Crystal record: Tm3NiB4 (Immm)

The starting structure is that of Sc3IrC4 (C2/m), with Sc replaced by Tm, Ir replaced by Ni, and C replaced by B.

Method
VASP relaxed the atoms and the lattice in PBE, with PBE PAW potentials (B, Ni_pv, Tm_3), a 520 eV cutoff, Gaussian smearing of 0.1 eV and 5×5×5 k-points along the computed cell's own vectors. The spins are collinear and spin–orbit coupling is left out, so no moment has an orbital part. An atom's moment is the part within a sphere round it, so the atoms' moments needn't add up to the cell's.

Computing times, on virtual CPUs of a shared Intel Xeon server
Method | k-points | Work | Runs | Total CPU time
PBE (VASP) | 5×5×5 | 1 cell of 16 atoms, relaxed | 4 | 1.7 h
A total includes any relaxation, mostly from another method's geometry, and further runs for band edges, spin states, other properties or references, whose cells and meshes can differ.

The 4f electrons of Tm are frozen in the core, as in Tm³⁺, so no computed moment includes theirs. By Hund's rules the free ion has 7 μB, from spin and orbit together, and a crystal's field can lower that. The PBE formation energy is against the pure elements, each relaxed by the same method, and has no fitted corrections. In a test on known compounds, such values lay typically 0.05 eV per atom from measured enthalpies, and over 0.18 in one case of ten. It doesn't show whether the crystal is stable against other compounds.

Results
Property | Method and value
Net spin moment of the 16-atom cell, without the 4f electrons of Tm | PBE gives 0.00 μB
Formation energy | PBE gives −0.228 eV/atom
Volume | PBE gives 14.90 Å³ per atom

In PBE the state given has no atom with a moment of 0.1 μB or more, and no gap or one of under 0.1 eV. Its spins started with sizes of 1.5 μB on Ni. The crystal was first relaxed from a start with parallel spins, and one other pattern of signs was then tried at that geometry. That ended with much the same moments as the first. An order that wasn't tried may lie lower. The relaxation kept the symmetry of the atoms and their starting spins. Any distortions of under 0.02 Å were then averaged out. The crystal started in the space group C2/m and ended in Immm.

Structure
The crystal is orthorhombic, Immm (No. 71), with a = 3.813 Å, b = 4.820 Å, c = 12.972 Å. These and the sites are of the conventional cell, and the computed one has 16 atoms.

Element | Site | Position | Spin moment in PBE, without the 4f electrons of Tm (μB)
B | 8l | 0, 0.1672, 0.3816 | 0.00
Ni | 2b | 1/2, 0, 0 | 0.00
Tm | 2d | 0, 1/2, 0 | 0.00
Tm | 4i | 0, 0, 0.1869 | 0.00